Crystal record: Sn4MgS5 (R-3m)

Sn4MgS5 was modelled from Pb4CdS5 (R-3m) by replacing Cd by Mg, then replacing Pb by Sn.

Our DFT code relaxed the cell in r2SCAN, with our DFT code's soft PAW datasets, plane waves to 500 eV, Gaussian smearing of 0.1 eV. A copy was also relaxed with the hybrid HSE06 (our DFT code), PBEsol (our DFT code) and the machine-learned potential MACE-MPA-0.

Computing times, on virtual CPUs of a shared AMD EPYC server
Method | k-points | One run
r2SCAN (our DFT code) | 9×9×9 | 1.7 min on 1 CPU
PBEsol (our DFT code) | 9×9×9 | 65 s on 1 CPU
TPSS (VASP) | 9×9×9 | not given
HISS (our DFT code) | 9×9×9 | 42 s on 16 CPUs
HSE06 (our DFT code) | 9×9×9 | 42 s on 16 CPUs
MACE-MPA-0 | n/a | under 1 s on 1 CPU
One run is the wall time to compute the 10-atom cell from scratch, at fixed geometry with those k-points, plus any analysis of its bands, orbitals and charges, which differs between methods.

A machine-learned potential finds that this structure, once disturbed, distorts and gains at least 10 meV per atom. The formation energy's elemental references include the S8 molecule. HSE06 tends to make a metal's bands too wide and its moments too large, so a GGA is often nearer to measurement. The density of states is a broadened average over interpolated bands, and can be 20% or more from the value at the Fermi level itself.

The crystal is trigonal (R-3m). Its primitive cell in POSCAR format:
Sn4MgS5
1.0
2.0106 3.4824 0
-2.0106 3.4824 0
0 -2.3216 16.6315
S Mg Sn
5 1 4
Direct
0.5 0.5 0.5
0.0978 0.0978 0.2933
0.9022 0.9022 0.7067
0.3056 0.3056 0.9167
0.6944 0.6944 0.0833
0 0 0
0.2011 0.2011 0.6032
0.7989 0.7989 0.3968
0.3968 0.3968 0.1904
0.6032 0.6032 0.8096

Property | r2SCAN | HSE06 | PBEsol | MACE-MPA-0
Formation energy (eV/atom) | −0.623 | −0.555 | −0.635 | −0.571
Volume per atom (Å³) | 23.29 | 23.26 | 22.60 | 23.75
Bulk modulus (GPa) | n/a | n/a | 63 | 59
Density of states at E_F (states/eV per atom) | 0.03 | 0.02 | 0.04 | n/a
Shear modulus (GPa) | n/a | n/a | 31 | 22
Debye temperature from elasticity (K) | n/a | n/a | 296 | 256

It has no band gap in r2SCAN. It has none in HSE06 either.

At 0 K, r2SCAN finds it unstable, with imaginary vibration at the zone centre (down to 27i cm⁻¹), though PBEsol finds no imaginary vibration at the zone centre.